Crystal record: Cs3NaSe4 (Immm)

Cs3NaSe4 was derived from Cs3NaTe4 (Immm) by replacing Te by Se.

Method
We optimised the atoms and lattice with plane-wave HSE06 in VASP, keeping the symmetry. We then ran rMGGAC (VASP) on the result. For comparison we relaxed it with r2SCAN (VASP) and the machine-learned potential SevenNet-l3i5.

Computing times, on virtual CPUs of a shared Intel Xeon server
Method | k-points | One run
HSE06 (VASP) | 3×3×3 | not given
r2SCAN (VASP) | 4×4×4 | not given
rMGGAC (VASP) | 4×4×4 | not given
MS2 (GPAW) | 4×4×4 | 24 min on 2 CPUs
B1WC (VASP) | 2×2×2 | not given
SevenNet-l3i5 | n/a | under 1 s on 1 CPU
One run is the wall time to compute the 8-atom cell from scratch, at fixed geometry with those k-points, plus any analysis of its bands, orbitals and charges, which differs between methods. Semilocal runs correct the energies, forces and stresses of HSE06 (VASP) for a coarse k-mesh, and a single run's time leaves them out.

rMGGAC is the meta-GGA MGGAC with a revised correlation, which also depends on the kinetic energy density. The HSE06 k-mesh is coarse, which can put its gap about 0.05 eV off.

Structure
The crystal is orthorhombic (Immm). Its primitive cell in extended XYZ format, in Å:
8
Lattice="0 0 5.5703 0 6.0389 0 -9.5944 -3.0194 -2.7852" pbc="T T T"
Na 0 3.019 2.785
Se -2.288 4.845 2.785
Se -7.306 -1.825 0
Se -2.288 1.194 2.785
Se -7.306 1.825 0
Cs 0 0 0
Cs -3.856 3.019 0
Cs -5.739 0 2.785

Stability
At 0 K, PBEsol in the program GPAW finds it unstable, with imaginary vibration at the zone centre (down to 26i cm⁻¹).

Properties
Band gap (eV): HSE06 gives 1.55, r2SCAN gives 0.88, rMGGAC gives 1.41
Formation energy (eV/atom): HSE06 gives −1.007, r2SCAN gives −1.076, SevenNet-l3i5 gives −0.924
Volume per atom (Å³): HSE06 gives 40.34, r2SCAN gives 40.14, SevenNet-l3i5 gives 41.44
Bulk modulus (GPa): SevenNet-l3i5 gives 11
Harmonic-mean electron mass (m_e): r2SCAN gives 0.395, rMGGAC gives 0.430
Harmonic-mean hole mass (m_e): r2SCAN gives 1.15, rMGGAC gives 1.29

In HSE06 the gap is indirect. Local-orbital PBEsol+D3(BJ) in the program SIESTA disagrees on the band gap, giving 0.24 eV. PBEsol in the program GPAW disagrees on the band gap, giving 0.43 eV.